Relaxed structures: HfSn2S5Se

Sheets with different numbers of layers were taken from layered HfSn2S5Se, stacked as in the bulk. Each sheet stands free in vacuum, and its atoms and in-plane lattice relaxed.

HfSn2S5Se (Cm), relaxed in PBE+D3(BJ) (GPAW):
{"group": "Cm", "cell": {"a": 13.262, "b": 3.67, "c": 8.743, "beta": 104.21}, "sites": [["Hf", "2a", 0.0007, 0, 0.0014], ["S", "2a", 0.0259, 0, 0.3004], ["S", "2a", 0.1392, 0.5, 0.0253], ["S", "2a", 0.3066, 0, 0.3598], ["S", "2a", 0.3651, 0, 0.9753], ["S", "2a", 0.4743, 0.5, 0.696], ["Se", "2a", 0.1862, 0.5, 0.6463], ["Sn", "2a", 0.1663, 0.5, 0.3288], ["Sn", "2a", 0.3357, 0, 0.6666]]}

A sheet of HfSn2S5Se (Cm), 1 layer, relaxed in PBE+D3(BJ) (GPAW):
9
Lattice="9.758 -0.0002 0 -0.6897 3.6037 0 0 0 16.0964" pbc="T T F"
S 4.16 0.796 6.532
S 0.683 1.999 6.481
S 6.956 3.199 6.491
Hf 0.004 0.001 7.93
Sn 6.295 1.205 7.974
Sn 2.768 2.398 8
S 2.047 0.392 9.449
S 8.445 1.616 9.405
Se 4.914 2.808 9.623

A sheet of HfSn2S5Se (Cm), 2 layers, relaxed in PBE+D3(BJ) (GPAW):
18
Lattice="9.759 0 0 -0.6897 3.6036 0 0 0 21.9628" pbc="T T F"
S 4.154 0.795 6.503
S 0.673 1.997 6.477
S 6.969 3.202 6.474
Hf 0.006 0.001 7.946
Sn 6.293 1.204 7.939
Sn 2.761 2.396 7.969
S 2.055 0.393 9.436
S 8.437 1.615 9.398
Se 4.913 2.808 9.585
S 4.269 0.817 12.387
S 0.775 2.016 12.396
S 7.044 3.216 12.377
Hf 6.382 1.222 13.843
Sn 0.07 0.013 13.86
Sn 2.905 2.424 13.854
S 8.436 1.615 15.329
S 5.053 2.835 15.303
Se 2.211 0.423 15.495
